Hexagonal TiAlGe from first principles

TiAlGe was modelled from ScAlGe (P-62m) by replacing Sc by Ti.

Our DFT code relaxed the cell in r2SCAN, with our DFT code's soft PAW datasets, plane waves to 500 eV, Gaussian smearing of 0.1 eV. That geometry also served for the hybrid HSE06 (our DFT code). A copy was also relaxed with PBEsol (our DFT code).

Computing times, on virtual CPUs of a shared AMD EPYC server
Method | k-points | One run
r2SCAN (our DFT code) | 5×5×8 | 65 s on 1 CPU
PBEsol (our DFT code) | 5×5×8 | 54 s on 1 CPU
r2SCAN+SOC (VASP) | 5×5×8 | not given
rSCAN (VASP) | 5×5×8 | not given
HSE06 (our DFT code) | 5×5×8 | 89 s on 6 CPUs
PBEsol+DMFT (w2dynamics) | 12×8×8 | not given
One run is the wall time to compute the 9-atom cell from scratch, at fixed geometry with those k-points, plus any analysis of its bands, orbitals and charges, which differs between methods. DMFT's k-points and times are for primitive cells, which can have fewer atoms, and one run covers its bands and all the iterations of its loop.

r2SCAN tends to overstate a metal's moments. HSE06 tends to make a metal's bands too wide and its moments too large, so a GGA is often nearer to measurement. The spins were started parallel, and another order may lie lower.

The crystal is hexagonal (P-62m). Its primitive cell in JSON:
{"lattice_angstrom": [[6.7168, 0.0, 0.0], [-3.3584, 5.817, 0.0], [0.0, 0.0, 3.6285]], "species": ["Al", "Al", "Al", "Ti", "Ti", "Ti", "Ge", "Ge", "Ge"], "fractional": [[0.0, 0.2668, 0.5], [0.2668, 0.0, 0.5], [0.7332, 0.7332, 0.5], [0.0, 0.6083, 0.0], [0.6083, 0.0, 0.0], [0.3917, 0.3917, 0.0], [0.0, 0.0, 0.0], [0.6667, 0.3333, 0.5], [0.3333, 0.6667, 0.5]]}

At 0 K, PBEsol finds no imaginary vibration at the zone centre, though the machine-learned potential PET-OMat-S finds it unstable, with imaginary vibration in a supercell of 72 atoms (down to 32i cm⁻¹).

Formation energy (eV/atom): r2SCAN gives −0.351, PBEsol gives −0.371
Spin moment per atom (μB): r2SCAN gives 0.18, HSE06 gives 0.20, PBEsol gives 0.06
Volume per atom (Å³): r2SCAN gives 15.75, PBEsol gives 15.54
Bulk modulus (GPa): PBEsol gives 121

It has no band gap in r2SCAN, and the states at the Fermi level are mainly Ti d. It has none in HSE06 either. OFR2 in the program VASP has no result, as it failed a test of convergence. Dynamical mean-field theory (PBEsol+DMFT in w2dynamics; U = 3.7 eV and J = 0.57 eV on Ti d) describes the paramagnet at 600 K. Such results depend on U and J. The paramagnet is a Fermi liquid. It has a mass enhancement of 1.2 and no large unscreened d moment.